Relaxed structures: TiMoCoAl5

A uniaxial stress strained TiMoCoAl5 along [100]. Positive strain is tensile. Indices refer to the conventional cell of the ordered crystal (P4/mmm). The atoms and the rest of the lattice relaxed, so that the only stress is the imposed one.

TiMoCoAl5 (P4/mmm), relaxed in LDA (VASP):
{"group": "P4/mmm", "cell": {"a": 3.688, "c": 8.239}, "sites": [["Al", "1c", 0.5, 0.5, 0], ["Al", "4i", 0, 0.5, 0.2598], ["Co", "1b", 0, 0, 0.5], ["Mo", "1a", 0, 0, 0], ["Ti", "1d", 0.5, 0.5, 0.5]]}

TiMoCoAl5 (P4/mmm), +0.5% uniaxial strain along [100], relaxed in PBE (Quantum ESPRESSO):
{"group": "Pmmm", "cell": {"a": 3.73, "b": 3.764, "c": 8.38}, "sites": [["Al", "1f", 0.5, 0.5, 0], ["Al", "2r", 0, 0.5, 0.2581], ["Al", "2s", 0.5, 0, 0.2584], ["Co", "1c", 0, 0, 0.5], ["Mo", "1a", 0, 0, 0], ["Ti", "1h", 0.5, 0.5, 0.5]]}

TiMoCoAl5 (P4/mmm), +0.5% uniaxial strain along [100], relaxed in LDA (VASP):
{"group": "Pmmm", "cell": {"a": 3.673, "b": 3.707, "c": 8.237}, "sites": [["Al", "1f", 0.5, 0.5, 0], ["Al", "2r", 0, 0.5, 0.2596], ["Al", "2s", 0.5, 0, 0.2599], ["Co", "1c", 0, 0, 0.5], ["Mo", "1a", 0, 0, 0], ["Ti", "1h", 0.5, 0.5, 0.5]]}

TiMoCoAl5 (P4/mmm), +1% uniaxial strain along [100], relaxed in PBE (Quantum ESPRESSO):
{"group": "Pmmm", "cell": {"a": 3.716, "b": 3.783, "c": 8.378}, "sites": [["Al", "1f", 0.5, 0.5, 0], ["Al", "2r", 0, 0.5, 0.258], ["Al", "2s", 0.5, 0, 0.2586], ["Co", "1c", 0, 0, 0.5], ["Mo", "1a", 0, 0, 0], ["Ti", "1h", 0.5, 0.5, 0.5]]}

TiMoCoAl5 (P4/mmm), +1% uniaxial strain along [100], relaxed in LDA (VASP):
{"group": "Pmmm", "cell": {"a": 3.658, "b": 3.725, "c": 8.236}, "sites": [["Al", "1f", 0.5, 0.5, 0], ["Al", "2r", 0, 0.5, 0.2595], ["Al", "2s", 0.5, 0, 0.2601], ["Co", "1c", 0, 0, 0.5], ["Mo", "1a", 0, 0, 0], ["Ti", "1h", 0.5, 0.5, 0.5]]}

TiMoCoAl5 (P4/mmm), +1.5% uniaxial strain along [100], relaxed in PBE (Quantum ESPRESSO):
{"group": "Pmmm", "cell": {"a": 3.702, "b": 3.801, "c": 8.377}, "sites": [["Al", "1f", 0.5, 0.5, 0], ["Al", "2r", 0, 0.5, 0.2579], ["Al", "2s", 0.5, 0, 0.2588], ["Co", "1c", 0, 0, 0.5], ["Mo", "1a", 0, 0, 0], ["Ti", "1h", 0.5, 0.5, 0.5]]}

TiMoCoAl5 (P4/mmm), +1.5% uniaxial strain along [100], relaxed in LDA (VASP):
{"group": "Pmmm", "cell": {"a": 3.643, "b": 3.744, "c": 8.236}, "sites": [["Al", "1f", 0.5, 0.5, 0], ["Al", "2r", 0, 0.5, 0.2593], ["Al", "2s", 0.5, 0, 0.2603], ["Co", "1c", 0, 0, 0.5], ["Mo", "1a", 0, 0, 0], ["Ti", "1h", 0.5, 0.5, 0.5]]}

TiMoCoAl5 (P4/mmm), +1.5% uniaxial strain along [100], other dimensions held, relaxed in PBE (Quantum ESPRESSO):
{"group": "Pmmm", "cell": {"a": 3.745, "b": 3.801, "c": 8.382}, "sites": [["Al", "1f", 0.5, 0.5, 0], ["Al", "2r", 0, 0.5, 0.2583], ["Al", "2s", 0.5, 0, 0.2588], ["Co", "1c", 0, 0, 0.5], ["Mo", "1a", 0, 0, 0], ["Ti", "1h", 0.5, 0.5, 0.5]]}

TiMoCoAl5 (P4/mmm), +1.5% uniaxial strain along [100], other dimensions held, relaxed in LDA (VASP):
{"group": "Pmmm", "cell": {"a": 3.688, "b": 3.744, "c": 8.239}, "sites": [["Al", "1f", 0.5, 0.5, 0], ["Al", "2r", 0, 0.5, 0.2598], ["Al", "2s", 0.5, 0, 0.2603], ["Co", "1c", 0, 0, 0.5], ["Mo", "1a", 0, 0, 0], ["Ti", "1h", 0.5, 0.5, 0.5]]}
